Relaxed structures: MnFeSe2

A uniaxial stress strained MnFeSe2 along [0001]. Positive strain is tensile. The atoms and the rest of the lattice relaxed, so that the only stress is the imposed one.

MnFeSe2 (P-3m1), -0.8% uniaxial strain along [0001], spin-polarized, relaxed in PBE (GPAW):
{"group": "P-3m1", "cell": {"a": 3.817, "c": 5.253}, "sites": [["Fe", "1b", 0, 0, 0.5], ["Mn", "1a", 0, 0, 0], ["Se", "2d", "1/3", "2/3", 0.2822]]}

MnFeSe2 (P-3m1), -1.6% uniaxial strain along [0001], spin-polarized, relaxed in PBE (GPAW):
{"group": "P-3m1", "cell": {"a": 3.826, "c": 5.21}, "sites": [["Fe", "1b", 0, 0, 0.5], ["Mn", "1a", 0, 0, 0], ["Se", "2d", "1/3", "2/3", 0.2817]]}

MnFeSe2 (P-3m1), -2.4% uniaxial strain along [0001], spin-polarized, relaxed in PBE (GPAW):
{"group": "P-3m1", "cell": {"a": 3.835, "c": 5.168}, "sites": [["Fe", "1b", 0, 0, 0.5], ["Mn", "1a", 0, 0, 0], ["Se", "2d", "1/3", "2/3", 0.2812]]}

MnFeSe2 (P-3m1), -2.4% uniaxial strain along [0001], other dimensions held, spin-polarized, relaxed in PBE (GPAW):
{"group": "P-3m1", "cell": {"a": 3.808, "c": 5.168}, "sites": [["Fe", "1b", 0, 0, 0.5], ["Mn", "1a", 0, 0, 0], ["Se", "2d", "1/3", "2/3", 0.2805]]}
